Relaxed structures: AuCu3

In AuCu3, one Cu atom in 18 was replaced by Mn, Co or Ni. All runs used one cell of 24 atoms, in which the atoms and the lattice relaxed.

Mn substituting for Cu in AuCu3 (P63/mmc), 1 in 18, spin-polarized, relaxed in r2SCAN:
24
Lattice="-2.6614 -4.5725 4.3359 5.3137 0 4.3303 -2.6614 4.5725 4.3359" pbc="T T T"
Cu -1.301 -0.736 3.228
Cu 1.287 -0.738 3.224
Cu 0.004 1.457 3.259
Cu -1.393 -3.845 5.41
Au -2.678 -1.514 5.439
Mn -0.004 -1.498 5.418
Au 2.67 -1.514 5.396
Cu 4.037 0.743 5.42
Cu -1.296 0.759 5.407
Cu 1.289 0.759 5.428
Cu -2.657 3.098 5.413
Au -0.004 3.057 5.418
Au -0.002 -3.064 7.603
Cu 2.653 -3.079 7.583
Cu -4.048 -0.736 7.589
Cu -1.294 -0.738 7.611
Cu 1.294 -0.736 7.607
Au -2.667 1.509 7.568
Cu -0.011 1.457 7.576
Au 2.653 1.527 7.583
Cu 1.379 3.836 7.582
Cu 1.269 0.743 9.746
Cu -0.012 -1.475 9.758
Cu -1.276 0.728 9.761

Mn substituting for Cu in AuCu3 (P63/mmc), 1 in 18, spin-polarized, relaxed in PBEsol:
24
Lattice="-2.6417 -4.5418 4.3078 5.2717 0 4.3006 -2.6417 4.5418 4.3078" pbc="T T T"
Cu -1.291 -0.737 3.217
Cu 1.275 -0.736 3.211
Cu 0 1.457 3.236
Cu -1.371 -3.808 5.375
Au -2.653 -1.505 5.4
Mn -0.005 -1.489 5.382
Au 2.643 -1.505 5.364
Cu -1.284 0.745 5.373
Cu 1.275 0.745 5.391
Cu 3.999 0.741 5.383
Au -0.005 3.036 5.382
Cu -2.638 3.072 5.378
Cu 2.631 -3.058 7.532
Au -0.006 -3.039 7.549
Cu -4.01 -0.734 7.538
Cu 1.281 -0.737 7.547
Au -2.645 1.503 7.522
Cu -0.01 1.457 7.528
Au 2.631 1.514 7.532
Cu 1.359 3.808 7.533
Cu -1.285 -0.736 7.552
Cu -0.014 -1.469 9.693
Cu -1.28 0.733 9.696
Cu 1.263 0.741 9.681

Mn substituting for Cu in AuCu3 (P63/mmc), 1 in 18, spin-polarized, relaxed in HSE06:
24
Lattice="-2.6811 -4.6114 4.4085 5.3643 0 4.4097 -2.6811 4.6114 4.4085" pbc="T T T"
Cu 1.32 -0.753 3.277
Cu -1.323 -0.748 3.277
Cu 0.008 1.484 3.315
Cu -1.391 -3.877 5.504
Au -2.699 -1.527 5.529
Mn 0.001 -1.517 5.511
Au 2.701 -1.527 5.493
Cu -1.323 0.779 5.499
Cu 1.324 0.779 5.524
Cu 4.064 0.757 5.516
Cu -2.676 3.109 5.504
Au 0.001 3.081 5.511
Au 0.005 -3.09 7.734
Cu 2.683 -3.092 7.716
Cu -4.063 -0.752 7.718
Cu -1.318 -0.753 7.745
Cu 1.325 -0.748 7.745
Au -2.685 1.522 7.697
Cu -0.006 1.484 7.708
Au 2.683 1.541 7.716
Cu 1.384 3.859 7.712
Cu -0.003 -1.502 9.926
Cu -1.288 0.735 9.927
Cu 1.302 0.757 9.916

Co substituting for Cu in AuCu3 (P63/mmc), 1 in 18, spin-polarized, relaxed in r2SCAN:
24
Lattice="-2.637 -4.5727 4.318 5.2878 0 4.3265 -2.637 4.5727 4.318" pbc="T T T"
Cu -1.281 -0.745 3.228
Cu 1.275 -0.736 3.233
Cu 0.005 1.464 3.245
Cu -1.353 -3.829 5.392
Au -2.635 -1.52 5.413
Co 0.006 -1.484 5.401
Au 2.647 -1.52 5.389
Cu -1.267 0.733 5.386
Cu 1.279 0.733 5.416
Cu 4.017 0.74 5.406
Cu -2.635 3.102 5.391
Au 0.006 3.051 5.401
Au -2.629 1.521 7.546
Au 0.003 -3.052 7.574
Cu 2.65 -3.086 7.564
Cu -4.002 -0.733 7.56
Cu -1.263 -0.736 7.569
Cu 1.292 -0.745 7.574
Cu 0.007 1.464 7.557
Au 2.65 1.525 7.564
Cu 1.376 3.839 7.56
Cu 0.009 -1.47 9.729
Cu -1.273 0.744 9.728
Cu 1.282 0.74 9.723

Co substituting for Cu in AuCu3 (P63/mmc), 1 in 18, spin-polarized, relaxed in PBEsol:
24
Lattice="-2.6259 -4.5331 4.2828 5.2588 0 4.287 -2.6259 4.5331 4.2828" pbc="T T T"
Cu -1.267 -0.749 3.216
Cu 1.262 -0.736 3.22
Cu -0.002 1.462 3.215
Cu -1.339 -3.78 5.349
Cu -1.258 0.72 5.346
Au -2.621 -1.5 5.36
Co 0.003 -1.474 5.355
Au 2.627 -1.5 5.35
Cu 1.264 0.72 5.364
Cu 3.992 0.74 5.357
Au 0.003 3.03 5.355
Cu -2.623 3.072 5.35
Cu 2.632 -3.064 7.499
Au -0.005 -3.025 7.503
Cu -3.98 -0.733 7.495
Cu -1.257 -0.736 7.491
Cu 1.273 -0.749 7.494
Au -2.616 1.508 7.491
Cu 0.008 1.462 7.495
Au 2.632 1.502 7.499
Cu 1.359 3.8 7.498
Cu 0.003 -1.461 9.643
Cu 1.273 0.74 9.64
Cu -1.281 0.753 9.645

Co substituting for Cu in AuCu3 (P63/mmc), 1 in 18, spin-polarized, relaxed in HSE06:
24
Lattice="-2.6486 -4.6148 4.396 5.3253 0 4.4133 -2.6486 4.6148 4.396" pbc="T T T"
Cu -1.303 -0.752 3.278
Cu 1.302 -0.749 3.291
Cu 0.009 1.496 3.303
Cu -1.346 -3.869 5.49
Au -2.642 -1.536 5.512
Co 0.012 -1.519 5.502
Au 2.666 -1.536 5.492
Cu -1.288 0.754 5.482
Cu 1.312 0.754 5.522
Cu 4.031 0.754 5.509
Cu -2.649 3.112 5.488
Au 0.012 3.074 5.502
Au 0.013 -3.079 7.716
Cu 2.674 -3.095 7.709
Cu 1.327 -0.752 7.727
Cu -4.002 -0.747 7.697
Cu -1.278 -0.749 7.714
Au -2.638 1.536 7.685
Cu 0.014 1.496 7.701
Au 2.674 1.544 7.709
Cu 1.377 3.867 7.703
Cu 0.024 -1.503 9.912
Cu -1.279 0.746 9.911
Cu 1.318 0.754 9.909

Ni substituting for Cu in AuCu3 (P63/mmc), 1 in 18, relaxed in r2SCAN:
24
Lattice="-2.634 -4.5798 4.2995 5.2693 0 4.3004 -2.634 4.5798 4.2995" pbc="T T T"
Cu -1.265 -0.742 3.232
Cu 1.264 -0.736 3.234
Cu -0.002 1.476 3.226
Cu -1.347 -3.829 5.372
Au -2.627 -1.526 5.375
Ni 0.001 -1.49 5.375
Au 2.628 -1.525 5.375
Cu -1.261 0.719 5.371
Cu 1.262 0.719 5.379
Cu 3.999 0.738 5.376
Cu -2.633 3.109 5.376
Au 0.001 3.053 5.375
Cu 2.635 -3.104 7.525
Au -0.003 -3.048 7.529
Cu -3.993 -0.734 7.524
Cu -1.263 -0.736 7.516
Cu 1.266 -0.742 7.518
Au -2.629 1.532 7.52
Cu 0.003 1.476 7.524
Au 2.635 1.527 7.525
Cu 1.36 3.846 7.526
Cu 0 -1.471 9.673
Cu 1.271 0.738 9.674
Cu -1.286 0.751 9.677

Ni substituting for Cu in AuCu3 (P63/mmc), 1 in 18, relaxed in PBEsol:
24
Lattice="-2.6178 -4.5479 4.2791 5.2411 0 4.2825 -2.6178 4.5479 4.2791" pbc="T T T"
Cu -1.263 -0.741 3.216
Cu 1.263 -0.735 3.219
Cu -0.001 1.47 3.211
Cu -1.334 -3.799 5.347
Au -2.611 -1.513 5.35
Cu -1.258 0.719 5.346
Ni 0.002 -1.482 5.35
Au 2.616 -1.513 5.351
Cu 1.262 0.719 5.355
Cu 3.974 0.736 5.353
Au 0.002 3.033 5.35
Cu -2.616 3.081 5.35
Cu 2.623 -3.076 7.492
Au -0.001 -3.028 7.494
Cu -3.964 -0.733 7.488
Cu -1.259 -0.735 7.482
Cu 1.267 -0.741 7.485
Au -2.612 1.52 7.486
Cu 0.005 1.47 7.49
Au 2.623 1.515 7.492
Cu 1.351 3.815 7.491
Cu 0.003 -1.467 9.629
Cu -1.279 0.749 9.632
Cu 1.272 0.736 9.631

Ni substituting for Cu in AuCu3 (P63/mmc), 1 in 18, relaxed in HSE06:
24
Lattice="-2.6585 -4.6154 4.3623 5.3107 0 4.3584 -2.6585 4.6154 4.3623" pbc="T T T"
Cu -1.289 -0.757 3.282
Cu 1.282 -0.749 3.282
Cu -0.004 1.502 3.273
Cu -1.346 -3.847 5.447
Au 2.642 -1.538 5.449
Cu -1.284 0.73 5.448
Au -2.647 -1.538 5.453
Ni -0.003 -1.516 5.451
Cu 1.279 0.73 5.455
Cu 4.015 0.751 5.451
Cu -2.659 3.117 5.457
Au -0.003 3.079 5.451
Au -0.009 -3.071 7.633
Cu 2.653 -3.111 7.63
Cu 1.283 -0.757 7.621
Cu -4.017 -0.748 7.631
Cu -1.287 -0.749 7.621
Au -2.655 1.544 7.632
Cu -0.002 1.502 7.629
Au 2.653 1.538 7.63
Cu 1.353 3.868 7.634
Cu -0.005 -1.498 9.808
Cu -1.318 0.768 9.817
Cu 1.291 0.751 9.81
